Relaxed structures: Ag2GeS3

In Ag2GeS3, one Ag atom in 12 was replaced by Mg, Cd or Pb. All runs used one cell of 36 atoms, in which the atoms and the lattice relaxed.

Ag2GeS3 (Cm), relaxed in r2SCAN:
{"group": "Cm", "cell": {"a": 7.041, "b": 11.819, "c": 6.45, "beta": 90.01}, "sites": [["Ag", "4b", 0.1469, 0.155, 0.5004], ["Ag", "4b", 0.3533, 0.3452, 0.0006], ["Ge", "2a", 0.1588, 0.5, 0.472], ["Ge", "2a", 0.3411, 0, 0.972], ["S", "2a", 0.141, 0.5, 0.8354], ["S", "2a", 0.3587, 0, 0.3354], ["S", "4b", 0.1963, 0.1565, 0.8893], ["S", "4b", 0.3037, 0.3436, 0.3894]]}

Mg substituting for Ag in Ag2GeS3 (Cm), 1 in 12, relaxed in r2SCAN:
36
Lattice="-5.8592 -3.5598 6.6176 5.8839 -3.5752 6.6317 -0.0013 6.8857 6.4931" pbc="T T T"
Ge 0.014 2.369 3.113
Ag 1.915 -1.03 3.448
Ag -1.867 -1.007 3.453
S 0.044 2.248 5.822
S -1.869 -1.403 5.925
S 1.877 -1.357 5.957
Ag -4.164 -2.54 6.527
Ge -0.016 -2.408 6.454
Ge 0.04 4.393 6.48
Ag 4.156 -2.653 6.561
Ag -2.044 1.037 6.704
Mg 1.986 1.015 6.702
S 0.016 -2.608 8.782
S 0.01 4.426 8.826
S -4.057 -2.327 9.039
S 4.089 -2.323 9.062
S 1.891 1.299 9.141
S -1.884 1.277 9.229
Ge 0.01 -4.73 9.687
Ag 1.968 -1.156 9.736
Ge -0.016 2.303 9.651
Ag -1.938 -1.185 9.752
Ag -4.246 2.305 9.912
Ag 4.292 2.319 9.951
S -0.028 -4.591 12.014
S 0.106 2.399 12.011
S 1.815 -1.452 12.247
S -1.885 -1.472 12.307
S 4.093 1.801 12.4
S -4.041 1.898 12.396
Ge 0 -2.47 12.901
Ag -1.748 0.968 13.114
Ag 1.824 0.862 13.236
S 0.016 -2.718 15.168
S -1.825 1.107 15.641
S 1.866 1.121 15.712

Mg substituting for Ag in Ag2GeS3 (Cm), 1 in 12, relaxed in PBEsol:
36
Lattice="-5.7992 -3.4181 6.5246 5.8043 -3.4366 6.5194 -0.0139 6.8947 6.543" pbc="T T T"
Ge 0.003 2.276 3.072
Ag -1.823 -1.107 3.331
Ag 1.851 -1.114 3.342
S 0.02 2.447 5.541
S -1.858 -1.214 5.793
S 1.858 -1.249 5.817
Ge -0.04 -2.304 6.399
Ge 0.007 4.585 6.417
Ag -3.994 -2.326 6.539
Mg 1.897 1.095 6.534
Ag 4.019 -2.407 6.566
Ag -1.877 1.156 6.553
S -0.015 -2.412 8.794
S -0.012 4.48 8.76
S -3.958 -2.205 9.016
S 3.946 -2.197 9.033
S -1.92 1.292 9.021
S 1.863 1.324 8.972
Ge -0.001 -4.547 9.615
Ge -0.054 2.319 9.574
Ag -1.875 -1.059 9.801
Ag 1.843 -1.033 9.764
Ag 4.079 2.333 9.837
Ag -4.074 2.369 9.851
S 0.022 2.513 11.931
S -0.016 -4.416 11.963
S 1.825 -1.191 12.237
S -1.845 -1.202 12.284
S 3.949 2.132 12.299
S -3.957 2.197 12.316
Ge 0.021 -2.29 12.845
Ag 1.743 1.135 13.132
Ag -1.766 1.187 13.094
S 0.009 -2.464 15.194
S -1.848 1.284 15.571
S 1.827 1.298 15.584

Cd substituting for Ag in Ag2GeS3 (Cm), 1 in 12, relaxed in r2SCAN:
36
Lattice="-5.8765 -3.5536 6.6291 5.888 -3.5604 6.6358 -0.0003 6.9179 6.5294" pbc="T T T"
Ge 0.001 2.375 3.111
Ag -1.867 -1.039 3.433
Ag 1.907 -1.029 3.43
S -0.028 2.307 5.792
S -1.863 -1.386 5.922
S 1.892 -1.401 5.934
Ag -4.154 -2.532 6.534
Ge -0.016 -2.404 6.458
Ge 0.02 4.434 6.502
Ag 4.219 -2.596 6.583
Cd 1.996 1.042 6.721
Ag -2.039 1.024 6.764
S 0.005 -2.589 8.791
S 0.02 4.441 8.854
S -4.08 -2.309 9.053
S 4.084 -2.314 9.08
S -1.898 1.317 9.27
S 1.889 1.299 9.251
Ge 0.005 -4.709 9.701
Ag -1.961 -1.16 9.729
Ge -0.021 2.324 9.706
Ag 1.956 -1.191 9.791
Ag -4.287 2.313 9.937
Ag 4.296 2.354 9.991
S -0.018 -4.543 12.029
S 0.077 2.43 12.065
S -1.846 -1.385 12.292
S 1.836 -1.412 12.308
S -4.069 1.935 12.429
S 4.088 1.891 12.454
Ge 0.006 -2.42 12.925
Ag -1.782 1.021 13.185
Ag 1.831 0.918 13.27
S -0.027 -2.687 15.198
S -1.833 1.157 15.703
S 1.853 1.158 15.757

Cd substituting for Ag in Ag2GeS3 (Cm), 1 in 12, relaxed in PBEsol:
36
Lattice="-5.8087 -3.4264 6.5401 5.8049 -3.4337 6.5329 -0.0084 6.906 6.561" pbc="T T T"
Ge 0 2.285 3.078
Ag -1.816 -1.118 3.333
Ag 1.837 -1.117 3.316
S -0.026 2.457 5.536
S 1.867 -1.29 5.792
S -1.864 -1.225 5.798
Ge -0.042 -2.308 6.407
Ge 0.002 4.589 6.421
Ag 4.046 -2.397 6.587
Ag -4.008 -2.334 6.557
Ag -1.892 1.129 6.587
Cd 1.91 1.095 6.57
S -0.014 -2.411 8.805
S -0.007 4.472 8.768
S -3.968 -2.204 9.036
S 3.951 -2.2 9.05
S -1.922 1.305 9.048
S 1.876 1.308 9.072
Ge -0.003 -4.544 9.636
Ge -0.053 2.321 9.61
Ag -1.879 -1.056 9.794
Ag 1.843 -1.073 9.818
Ag -4.096 2.369 9.87
Ag 4.1 2.37 9.876
S -0.022 -4.404 11.986
S 0.022 2.518 11.968
S -1.819 -1.153 12.281
S 1.829 -1.184 12.287
S -3.971 2.198 12.339
S 3.948 2.156 12.335
Ge 0.016 -2.278 12.874
Ag -1.774 1.219 13.137
Ag 1.751 1.148 13.169
S -0.014 -2.461 15.227
S -1.847 1.3 15.608
S 1.829 1.306 15.625

Pb substituting for Ag in Ag2GeS3 (Cm), 1 in 12, relaxed in r2SCAN:
36
Lattice="-5.8412 -3.6339 6.6061 5.959 -3.6804 6.6892 0.018 6.9475 6.4499" pbc="T T T"
Ge -0.068 2.38 2.986
Ag -1.57 -1.213 3.323
Ag 1.603 -1.129 3.348
S -0.416 2.711 5.214
S 1.891 -1.767 5.828
S -1.708 -1.555 5.855
Ge -0.055 4.786 6.165
Ge 0.031 -2.714 6.556
Ag 4.299 -2.408 6.644
Ag -1.797 0.865 6.571
Pb 1.656 0.929 6.583
Ag -3.915 -2.63 6.713
S 0.086 4.291 8.407
S 0.042 -2.713 8.897
S 4.13 -2.468 9.13
S -1.674 1.1 9.075
S -4.026 -2.327 9.231
S 1.928 1.042 9.317
Ag -3.81 2.353 9.61
Ag 4.106 2.316 9.743
Ge 0.112 -4.854 9.759
Ge 0.08 2.294 9.81
Ag 1.974 -1.395 10.006
Ag -1.825 -1.203 10.002
S 0.257 -4.715 12.133
S -3.986 2.007 12.134
S -0.014 2.111 12.316
S 4.093 2.165 12.283
S -1.674 -1.581 12.505
S 2.002 -1.562 12.534
Ge 0.183 -2.641 13.05
Ag 2.079 0.922 13.182
Ag -2.043 0.887 13.308
S 0.14 -2.826 15.366
S 2.013 1.111 15.716
S -1.791 1.133 15.806

Pb substituting for Ag in Ag2GeS3 (Cm), 1 in 12, relaxed in PBEsol:
36
Lattice="-5.7682 -3.5648 6.587 5.8728 -3.6074 6.6612 0.0149 6.8055 6.4232" pbc="T T T"
Ge -0.061 2.308 2.942
Ag -1.539 -1.251 3.303
Ag 1.577 -1.125 3.347
S -0.422 2.646 5.172
S 1.873 -1.617 5.791
S -1.717 -1.443 5.795
Ge -0.047 4.721 6.147
Ge 0.021 -2.604 6.529
Ag -3.879 -2.491 6.628
Ag 4.177 -2.329 6.622
Ag -1.695 0.919 6.59
Pb 1.609 1.01 6.667
S 0.11 4.175 8.396
S 0.039 -2.64 8.874
S 4.046 -2.485 9.067
S -3.949 -2.335 9.114
S -1.686 1.026 9.053
S 1.903 0.946 9.389
Ag -3.804 2.219 9.604
Ge 0.101 -4.804 9.711
Ag 4.017 2.237 9.711
Ge 0.064 2.226 9.826
Ag -1.824 -1.264 9.942
Ag 1.956 -1.47 9.992
S 0.22 -4.662 12.092
S -3.893 2.011 12.089
S 3.995 2.148 12.211
S -0.004 2.057 12.287
S -1.676 -1.498 12.407
S 2.029 -1.51 12.472
Ge 0.18 -2.565 12.985
Ag 2.045 0.92 13.157
Ag -2.006 0.883 13.254
S 0.106 -2.729 15.312
S 2.018 1.013 15.643
S -1.832 1.062 15.716
